Relaxed structures: HfSTe

A second layer was laid on a sheet of HfSTe, in different stackings. The atoms and the in-plane lattice relaxed, and the threefold axis kept the layers from sliding.

A sheet of HfSTe, relaxed in PBE+D3(BJ) (GPAW):
3
Lattice="3.6731 0 0 -1.8365 3.181 0 0 0 16.395" pbc="T T F"
S 0 2.121 6.495
Hf 1.837 1.06 7.9
Te 0 2.121 9.9

A sheet of HfSTe, two layers, parallel, S over Hf, relaxed in PBE+D3(BJ) (GPAW):
6
Lattice="3.6669 0 0 -1.8335 3.1756 0 0 0 22.8097" pbc="T T F"
S 0 0 6.469
Hf 0 2.117 7.875
Te 0 0 9.871
S 0 2.117 12.935
Hf 1.833 1.059 14.341
Te 0 2.117 16.342

A sheet of HfSTe, two layers, parallel, S over Te, relaxed in PBE+D3(BJ) (GPAW):
6
Lattice="3.6657 0 0 -1.8329 3.1746 0 0 0 23.5097" pbc="T T F"
S 0 0 6.498
Hf 0 2.116 7.907
Te 0 0 9.906
S 0 0 13.604
Hf 0 2.116 15.008
Te 0 0 17.012

A sheet of HfSTe, two layers, parallel, S over a hollow, relaxed in PBE+D3(BJ) (GPAW):
6
Lattice="3.6685 0 0 -1.8342 3.177 0 0 0 22.8097" pbc="T T F"
S 0 0 6.418
Hf 0 2.118 7.826
Te 0 0 9.825
S 1.834 1.059 12.985
Hf 0 0 14.39
Te 1.834 1.059 16.39

A sheet of HfSTe, two layers, turned 180°, S over Hf, relaxed in PBE+D3(BJ) (GPAW):
6
Lattice="3.669 0 0 -1.8345 3.1774 0 0 0 22.8097" pbc="T T F"
S 0 0 6.45
Hf 0 2.118 7.858
Te 0 0 9.853
S 0 2.118 12.957
Hf 0 0 14.357
Te 0 2.118 16.36
